Computed properties of LaYSc8Ni10 (I4/mmm)

This crystal was derived from YSc4Ir5 (P4/mmm) by replacing Ir by Ni, then replacing 50% of the Y by La in an ordered pattern.

Method
We optimised the atoms and lattice with plane-wave r2SCAN in VASP, keeping the symmetry. For comparison we relaxed it with PBEsol (VASP) and the machine-learned potential MACE-MPA-0.

Computing times, on virtual CPUs of a shared Intel Xeon server
Method | k-points | One run
r2SCAN (VASP) | 7×7×7 | 10 min on 16 CPUs
PBEsol (VASP) | 7×7×7 | 3.7 min on 16 CPUs
MACE-MPA-0 | n/a | under 1 s on 1 CPU
One run is the wall time to compute the 20-atom cell from scratch, at fixed geometry with those k-points, plus any analysis of its bands, orbitals and charges, which differs between methods.

The properties listed below are for a state with no moment on Ni. The density of states is a broadened average over interpolated bands, and can be 20% or more from the value at the Fermi level itself. The k-mesh alone can make changes of about 3% in the density of states, so its trend here is hardly resolved.

Structure
data_LaYSc8Ni10
_symmetry_space_group_name_H-M 'I4/mmm'
_symmetry_Int_Tables_number 139
_cell_length_a 4.534
_cell_length_b 4.534
_cell_length_c 32.104
_cell_angle_alpha 90
_cell_angle_beta 90
_cell_angle_gamma 90
loop_
_atom_site_label
_atom_site_fract_x
_atom_site_fract_y
_atom_site_fract_z
Sc1 0 0 0.1058
Sc2 0 0 0.3949
Sc3 0 0 0.2021
Sc4 0 0 0.2983
La1 0 0 0
Y1 0 0 0.5
Ni1 0 0.5 0.25
Ni2 0 0.5 0.0617
Ni3 0 0.5 0.1549

Stability
At 0 K, MACE-MPA-0 finds a vibration that is very soft or unstable. Its r2SCAN energy of mixing from YSc4Ni5 and LaSc4Ni5 in the P4/mmm structure is +8 meV/atom.

Properties
Property | Method and value
Formation energy (eV/atom) | r2SCAN gives −0.428, PBEsol gives −0.443, MACE-MPA-0 gives −0.444
Volume per atom (Å³) | r2SCAN gives 16.50, PBEsol gives 16.04, MACE-MPA-0 gives 16.89
Bulk modulus (GPa) | MACE-MPA-0 gives 99
Density of states within 0.4 eV of E_F (states/eV per atom) | r2SCAN gives 0.65, PBEsol gives 0.70

It has no band gap in r2SCAN.